Relaxed structures: SrTaNO2

In SrTaNO2, one Sr atom in 8 (site 1 of 2) was replaced by Na, Y or La. All runs used one cell of 40 atoms, in which the atoms and the lattice relaxed.

SrTaNO2 (C2/m), relaxed in PBEsol:
{"group": "C2/m", "cell": {"a": 11.385, "b": 8.0, "c": 5.731, "beta": 90.18}, "sites": [["N", "4i", 0.1111, 0, 0.2216], ["N", "4i", 0.1284, 0.5, 0.7475], ["O", "4e", 0.25, 0.25, 0], ["O", "4h", 0, 0.2497, 0.5], ["O", "4i", 0.1216, 0.5, 0.2504], ["O", "4i", 0.1392, 0, 0.7135], ["Sr", "4f", 0.25, 0.25, 0.5], ["Sr", "4g", 0, 0.2573, 0], ["Ta", "2c", 0, 0, 0.5], ["Ta", "2d", 0, 0.5, 0.5], ["Ta", "4i", 0.247, 0, 0.0214]]}

SrTaNO2 (C2/m), relaxed in r2SCAN+rVV10:
{"group": "C2/m", "cell": {"a": 11.398, "b": 8.005, "c": 5.738, "beta": 90.12}, "sites": [["N", "4i", 0.115, 0, 0.2285], ["N", "4i", 0.1249, 0.5, 0.7537], ["O", "4e", 0.25, 0.25, 0], ["O", "4h", 0, 0.2498, 0.5], ["O", "4i", 0.1251, 0.5, 0.2579], ["O", "4i", 0.1353, 0, 0.7214], ["Sr", "4f", 0.25, 0.25, 0.5], ["Sr", "4g", 0, 0.2545, 0], ["Ta", "2c", 0, 0, 0.5], ["Ta", "2d", 0, 0.5, 0.5], ["Ta", "4i", 0.2482, 0, 0.0225]]}

Y substituting for Sr (site 1 of 2) in SrTaNO2 (C2/m), 1 in 8, relaxed in PBEsol:
{"group": "C2", "cell": {"a": 16.057, "b": 7.986, "c": 11.344, "beta": 134.71}, "sites": [["N", "4c", 0.1024, 0.4665, 0.501], ["N", "4c", 0.1114, 0.999, 0.9989], ["N", "4c", 0.1193, 0.0109, 0.7405], ["N", "4c", 0.131, 0.5004, 0.2655], ["O", "4c", 0.0072, 0.2509, 0.7659], ["O", "4c", 0.0093, 0.7507, 0.2705], ["O", "4c", 0.1215, 0.0421, 0.5025], ["O", "4c", 0.1231, 0.4952, 0.0038], ["O", "4c", 0.1457, 0.0005, 0.2868], ["O", "4c", 0.1458, 0.5085, 0.7896], ["O", "4c", 0.2388, 0.7505, 0.7293], ["O", "4c", 0.2399, 0.7511, 0.2311], ["Sr", "2a", 0, 0.2576, 0], ["Sr", "2a", 0, 0.7439, 0], ["Sr", "2b", 0, 0.7436, 0.5], ["Sr", "4c", 0.2457, 0.2495, 0.5005], ["Sr", "4c", 0.2472, 0.2509, 0.9959], ["Ta", "4c", 0.0081, 0.0006, 0.762], ["Ta", "4c", 0.0096, 0.4963, 0.2665], ["Ta", "4c", 0.2475, 0.5023, 0.2485], ["Ta", "4c", 0.248, 0.4986, 0.7487], ["Y", "2b", 0, 0.2058, 0.5]]}

La substituting for Sr (site 1 of 2) in SrTaNO2 (C2/m), 1 in 8, relaxed in PBEsol:
{"group": "C2", "cell": {"a": 16.114, "b": 8.004, "c": 11.375, "beta": 134.79}, "sites": [["La", "2b", 0, 0.2353, 0.5], ["N", "4c", 0.1062, 0.4853, 0.5], ["N", "4c", 0.1111, 0.0004, 0.9995], ["N", "4c", 0.1233, 0.0055, 0.7484], ["N", "4c", 0.1285, 0.4995, 0.2594], ["O", "4c", 0.003, 0.2503, 0.7538], ["O", "4c", 0.0036, 0.7503, 0.2586], ["O", "4c", 0.1232, 0.0192, 0.5026], ["O", "4c", 0.1237, 0.4981, 0.0026], ["O", "4c", 0.1436, 0.4996, 0.7842], ["O", "4c", 0.1441, 0.9998, 0.2842], ["O", "4c", 0.2446, 0.7499, 0.7408], ["O", "4c", 0.2477, 0.7504, 0.2439], ["Sr", "2a", 0, 0.2571, 0], ["Sr", "2a", 0, 0.744, 0], ["Sr", "2b", 0, 0.7512, 0.5], ["Sr", "4c", 0.2475, 0.249, 0.5001], ["Sr", "4c", 0.249, 0.2497, 0.9984], ["Ta", "4c", 0.0091, 0.9998, 0.7622], ["Ta", "4c", 0.0096, 0.4993, 0.263], ["Ta", "4c", 0.2488, 0.5001, 0.249], ["Ta", "4c", 0.25, 0.9999, 0.2495]]}

La substituting for Sr (site 1 of 2) in SrTaNO2 (C2/m), 1 in 8, relaxed in r2SCAN+rVV10:
{"group": "C2", "cell": {"a": 16.141, "b": 8.01, "c": 11.393, "beta": 134.79}, "sites": [["La", "2b", 0, 0.2402, 0.5], ["N", "4c", 0.1092, 0.4878, 0.4995], ["N", "4c", 0.1137, 0.0003, 0.9993], ["N", "4c", 0.1211, 0.0067, 0.744], ["N", "4c", 0.1257, 0.4997, 0.2535], ["O", "4c", 0.0019, 0.2502, 0.7526], ["O", "4c", 0.0022, 0.7502, 0.2565], ["O", "4c", 0.1261, 0.0149, 0.5028], ["O", "4c", 0.127, 0.4989, 0.0031], ["O", "4c", 0.1403, 0.4967, 0.7775], ["O", "4c", 0.141, 0.0004, 0.2782], ["O", "4c", 0.2452, 0.75, 0.7429], ["O", "4c", 0.2482, 0.7503, 0.2461], ["Sr", "2a", 0, 0.255, 0], ["Sr", "2a", 0, 0.7452, 0], ["Sr", "2b", 0, 0.7516, 0.5], ["Sr", "4c", 0.2487, 0.2497, 0.5002], ["Sr", "4c", 0.2497, 0.2492, 0.9995], ["Ta", "4c", 0.0097, 0, 0.762], ["Ta", "4c", 0.01, 0.4994, 0.2624], ["Ta", "4c", 0.2489, 0.5, 0.2492], ["Ta", "4c", 0.2495, 0.9997, 0.249]]}
